Crystal record: Au2CdGeSe3Te (Cm)

This crystal was derived from Ag2CdGeSe3Te (Cm) by replacing Ag by Au.

We optimised the atoms and lattice with plane-wave r2SCAN in VASP, keeping the symmetry. We then ran the hybrid HSE06 (VASP) on the result. For comparison we relaxed it with PBEsol (GPAW) and the machine-learned potential MACE-MPA-0.

Computing times, on virtual CPUs of a shared AMD EPYC server
Method | k-points | One run
r2SCAN (VASP) | 5×5×5 | not given
r2SCAN (GPAW) | 5×5×5 | 6.3 min on 8 CPUs
PBEsol (GPAW) | 5×5×5 | 4.9 min on 2 CPUs
HSE06 (VASP) | 3×3×3 | not given
MACE-MPA-0 | n/a | under 1 s on 1 CPU
One run is the wall time to compute the 8-atom cell from scratch, at fixed geometry with those k-points, plus any analysis of its bands, orbitals and charges, which differs between methods.

A machine-learned potential finds that this structure, once disturbed, distorts and gains at least 9 meV per atom. Spin-orbit coupling is left out of the properties listed below, though the crystal holds Te.

data_Au2CdGeSe3Te
_symmetry_space_group_name_H-M 'Cm'
_symmetry_Int_Tables_number 8
_cell_length_a 8.66
_cell_length_b 8.445
_cell_length_c 7.301
_cell_angle_alpha 90
_cell_angle_beta 125.39
_cell_angle_gamma 90
loop_
_atom_site_label
_atom_site_fract_x
_atom_site_fract_y
_atom_site_fract_z
Ge1 0.9617 0 0.4883
Se1 0.8443 0 0.7177
Se2 0.3851 0.2716 0.2502
Au1 0.0406 0.2296 0.9758
Cd1 0.4474 0 0.4806
Te1 0.3335 0 0.7722

Cd has 3 Se at 2.71 to 2.81 and 1 Te at 2.82 Å; Ge has 3 Se at 2.41 to 2.42 and 1 Te at 2.63 Å.

At 0 K, MACE-MPA-0 finds almost no stiffness against one strain.

Band gap (eV): r2SCAN gives 0.00, HSE06 gives 0.36, PBEsol gives 0.00
Formation energy (eV/atom): r2SCAN gives −0.210, PBEsol gives −0.134, MACE-MPA-0 gives −0.199
Volume per atom (Å³): r2SCAN gives 27.21, PBEsol gives 26.58, MACE-MPA-0 gives 28.37

It has no band gap in r2SCAN.